CrRu2ZnGa (P4/mmm)

CrRu2ZnGa was built from CrRu2Zn2 (I4/mmm) by making a 1 + 1 superlattice of Zn and Ga (100) planes (on the ordered crystal's own axes).

We optimised the atoms and lattice with plane-wave r2SCAN in our DFT code, keeping the symmetry. We then ran AM05 (VASP) on the result. For comparison we relaxed it with PBEsol (our DFT code) and the machine-learned potential MACE-MPA-0.

Computing times, on virtual CPUs of a shared AMD EPYC server
Method | k-points | One run
r2SCAN (our DFT code) | 12×12×2 | 2.6 min on 1 CPU
r2SCAN (VASP) | 12×12×2 | not given
PBEsol (our DFT code) | 12×12×2 | 1.7 min on 1 CPU
AM05 (VASP) | 12×12×2 | not given
mBEEF (VASP) | 12×12×2 | not given
r2SCAN (our DFT code, second run) | 12×12×2 | 87 s on 1 CPU
MACE-MPA-0 | n/a | under 1 s on 1 CPU
PBEsol+DMFT (w2dynamics) | 12×12×2 | not given
One run is the wall time to compute the 10-atom cell from scratch, at fixed geometry with those k-points, plus any analysis of its bands, orbitals and charges, which differs between methods. DMFT's k-points and times are for primitive cells, which can have fewer atoms, and one run covers its bands and all the iterations of its loop.

r2SCAN tends to overstate a metal's moments. The density of states is a broadened average over interpolated bands, and can be 20% or more from the value at the Fermi level itself. Bulk CrRu2ZnGa (1 + 1 superlattice) was computed with parallel spins. At its relaxed geometry under PBEsol, the lower of two antiparallel starts ends within 15 meV per magnetic atom, so the true order is left open. That test may not hold for r2SCAN, which finds much larger moments.

The crystal is tetragonal (P4/mmm). Its primitive cell in extended XYZ format, in Å:
10
Lattice="0 3.0075 0 0 0 3.0075 14.8163 0 0" pbc="T T T"
Cr 0 0 0
Cr 7.408 1.504 1.504
Ga 11.856 0 0
Ga 2.96 0 0
Zn 4.492 1.504 1.504
Zn 10.324 1.504 1.504
Ru 8.853 0 0
Ru 1.497 1.504 1.504
Ru 5.964 0 0
Ru 13.319 1.504 1.504

At 0 K, PBEsol finds no imaginary vibration at the zone centre.

Property | r2SCAN | PBEsol | MACE-MPA-0 | AM05
Formation energy (eV/atom) | −0.078 | −0.058 | −0.058 | n/a
Spin moment per atom (μB) | 0.28 | 0.22 | n/a | 0.22
Volume per atom (Å³) | 13.40 | 13.12 | 13.70 | n/a
Bulk modulus (GPa) | n/a | n/a | 183 | n/a
Density of states within 0.4 eV of E_F (states/eV per atom) | 0.55 | 0.57 | n/a | 0.61

It has no band gap in r2SCAN, and the states at the Fermi level are mainly Ru d and Cr d. The hybrid HSE06 in our DFT code has no result, as its electronic state failed the program's own checks. Dynamical mean-field theory (PBEsol+DMFT in w2dynamics; U = 4.5 eV and J = 0.7 eV on Cr d; U = 4.7 eV and J = 0.62 eV on Ru d) describes the paramagnet at 600 K. Such results depend on U and J. The paramagnet is a metal whose quasiparticles are damped, so its mass enhancement is rough. It has a mass enhancement of 2.3 and unscreened d moments of up to 1.5 μB.